Hexagonal La2SeSHF from first principles

This crystal was built from La2Se2HF (P-6m2) by making a 2 + 2 superlattice of Se and S (0001) planes.

We optimised the atoms and lattice with plane-wave r2SCAN in our DFT code, keeping the symmetry. We then ran the hybrid HSE06 (VASP) on the result. For comparison we relaxed it with PBEsol (our DFT code) and the machine-learned potential SevenNet-l3i5.

Computing times, on virtual CPUs of a shared AMD EPYC server
Method | k-points | One run
r2SCAN (our DFT code) | 8×8×2 | 63 s on 1 CPU
PBEsol (our DFT code) | 8×8×2 | 50 s on 1 CPU
HSE06 (VASP) | 4×4×1 | not given
SevenNet-l3i5 | n/a | under 1 s on 1 CPU
One run is the wall time to compute the 12-atom cell from scratch, at fixed geometry with those k-points, plus any analysis of its bands, orbitals and charges, which differs between methods.

The formation energy's elemental references include the S8 molecule.

Hexagonal, P-6m2 (No. 187), with a = 4.155 Å, c = 15.853 Å
H 1a (0, 0, 0), 1b (0, 0, 1/2)
F 2h (1/3, 2/3, 0.2410)
S 2i (2/3, 1/3, 0.1187)
Se 2i (2/3, 1/3, 0.3733)
La 2g (0, 0, 0.2416), 1c (1/3, 2/3, 0), 1d (1/3, 2/3, 1/2)

Property | r2SCAN | HSE06 | PBEsol | SevenNet-l3i5
Band gap (eV) | 2.30 | 2.77 | 1.70 | n/a
Formation energy (eV/atom) | −2.600 | n/a | −2.342 | −2.310
Volume per atom (Å³) | 19.75 | n/a | 18.94 | 19.84
Mean static permittivity | 16.7 | n/a | 16.7 | n/a
Bulk modulus (GPa) | n/a | n/a | 87 | 75
Harmonic-mean electron mass (m_e) | 0.465 | n/a | 0.405 | n/a
Harmonic-mean hole mass (m_e) | 1.80 | n/a | 1.69 | n/a
Mean electronic permittivity | 6.19 | n/a | 7.11 | n/a
Shear modulus (GPa) | n/a | n/a | 50 | 37

In r2SCAN the gap is direct in this ordered cell; the valence edge is mainly Se p and H s; the conduction edge is mainly La d and La f.

At 0 K, r2SCAN finds no imaginary vibration at the zone centre.